Relaxed structures: WS2

Shear strain was applied to WS2 between [0001] and [11-20]. The strain is the decrease of the right angle between them, in hundredths of a radian. Only the atoms relaxed in the strained cells.

WS2 (P63/mmc), relaxed in LDA (SIESTA):
{"group": "P6_3/mmc", "cell": {"a": 3.129, "c": 12.03}, "sites": [["S", "4f", "1/3", "2/3", 0.6195], ["W", "2c", "1/3", "2/3", 0.25]]}

WS2 (P63/mmc), +1.2% shear strain between [0001] and [11-20], relaxed in r2SCAN+D3(BJ) (VASP):
{"group": "C2/c", "cell": {"a": 3.169, "b": 5.489, "c": 12.395, "beta": 90.69}, "sites": [["S", "8f", 0.0056, 0.3337, 0.376], ["W", "4e", 0, 0.333, 0.75]]}

WS2 (P63/mmc), +1.2% shear strain between [0001] and [11-20], relaxed in rev-vdW-DF2 (Quantum ESPRESSO):
{"group": "C2/c", "cell": {"a": 3.171, "b": 5.493, "c": 12.398, "beta": 90.69}, "sites": [["S", "8f", 0.0057, 0.3336, 0.3773], ["W", "4e", 0, 0.3331, 0.75]]}

WS2 (P63/mmc), +1.2% shear strain between [0001] and [11-20], relaxed in r2SCAN+rVV10 (VASP):
{"group": "C2/c", "cell": {"a": 3.173, "b": 5.496, "c": 12.478, "beta": 90.69}, "sites": [["S", "8f", 0.0057, 0.3339, 0.3753], ["W", "4e", 0, 0.3328, 0.75]]}

WS2 (P63/mmc), +1.2% shear strain between [0001] and [11-20], relaxed in LDA (SIESTA):
{"group": "C2/c", "cell": {"a": 3.129, "b": 5.42, "c": 12.038, "beta": 90.69}, "sites": [["S", "8f", 0.0057, 0.3348, 0.3804], ["W", "4e", 0, 0.3319, 0.75]]}

WS2 (P63/mmc), +2.4% shear strain between [0001] and [11-20], relaxed in r2SCAN+D3(BJ) (VASP):
{"group": "C2/c", "cell": {"a": 3.169, "b": 5.489, "c": 12.396, "beta": 91.38}, "sites": [["S", "8f", 0.0113, 0.335, 0.376], ["W", "4e", 0, 0.3317, 0.75]]}

WS2 (P63/mmc), +2.4% shear strain between [0001] and [11-20], relaxed in rev-vdW-DF2 (Quantum ESPRESSO):
{"group": "C2/c", "cell": {"a": 3.171, "b": 5.493, "c": 12.398, "beta": 91.38}, "sites": [["S", "8f", 0.0114, 0.335, 0.3773], ["W", "4e", 0, 0.3316, 0.75]]}

WS2 (P63/mmc), +2.4% shear strain between [0001] and [11-20], relaxed in LDA (SIESTA):
{"group": "C2/c", "cell": {"a": 3.129, "b": 5.42, "c": 12.039, "beta": 91.38}, "sites": [["S", "8f", 0.0113, 0.3357, 0.3804], ["W", "4e", 0, 0.331, 0.75]]}

WS2 (P63/mmc), +3.6% shear strain between [0001] and [11-20], relaxed in r2SCAN+D3(BJ) (VASP):
{"group": "C2/c", "cell": {"a": 3.169, "b": 5.489, "c": 12.397, "beta": 92.06}, "sites": [["S", "8f", 0.017, 0.337, 0.376], ["W", "4e", 0, 0.3297, 0.75]]}

WS2 (P63/mmc), +3.6% shear strain between [0001] and [11-20], relaxed in rev-vdW-DF2 (Quantum ESPRESSO):
{"group": "C2/c", "cell": {"a": 3.172, "b": 5.493, "c": 12.399, "beta": 92.06}, "sites": [["S", "8f", 0.0172, 0.337, 0.3773], ["W", "4e", 0, 0.3296, 0.75]]}

WS2 (P63/mmc), +3.6% shear strain between [0001] and [11-20], relaxed in LDA (SIESTA):
{"group": "C2/c", "cell": {"a": 3.13, "b": 5.42, "c": 12.04, "beta": 92.06}, "sites": [["S", "8f", 0.017, 0.3368, 0.3804], ["W", "4e", 0, 0.3299, 0.75]]}
